Crystal record: Mg4CGe (P4/mmm)

This crystal was derived from Mg4SiGe (P4/mmm) by replacing Si by C.

Method
PBEsol: plane-wave DFT (VASP), gave the structure
PBE0: hybrid DFT (VASP), at the PBEsol geometry
SevenNet-l3i5: machine-learned potential, relaxed for itself

Computing times, on virtual CPUs of a shared server
Method | k-points | One run
PBEsol (VASP) | 5×5×4 | 29 s on 1 CPU
PBE0 (VASP) | 3×3×2 | 88 s on 1 CPU
SevenNet-l3i5 | n/a | under 1 s on 1 CPU
One run is the wall time to compute the 6-atom cell from scratch, at fixed geometry with those k-points, plus any analysis of its bands, orbitals and charges, which differs between methods.

A machine-learned potential finds that this structure, once disturbed, distorts and gains at least 70 meV per atom. The formation energy's elemental references include diamond-cubic C.

Structure
{"space_group": "P4/mmm (No. 123)", "abc_angstrom": [4.154, 4.154, 6.006], "angles": [90, 90, 90], "sites": [["Mg", "4i", 0, 0.5, 0.2716], ["C", "1d", 0.5, 0.5, 0.5], ["Ge", "1a", 0, 0, 0]]}

Stability
At 0 K, PBEsol finds it unstable against strain, though local-orbital PBE in the program SIESTA finds no imaginary vibration at the zone centre. In PBEsol it is unstable against its elements.

Properties
Method | Band gap (eV) | Formation energy (eV/atom) | Volume per atom (Å³) | Highest TO phonon at Γ (cm⁻¹)
PBEsol | 0.00 | 0.115 | 17.28 | 380
PBE0 | 0.81 | n/a | n/a | n/a
SevenNet-l3i5 | n/a | 0.088 | 17.45 | 341

It has no band gap in PBEsol.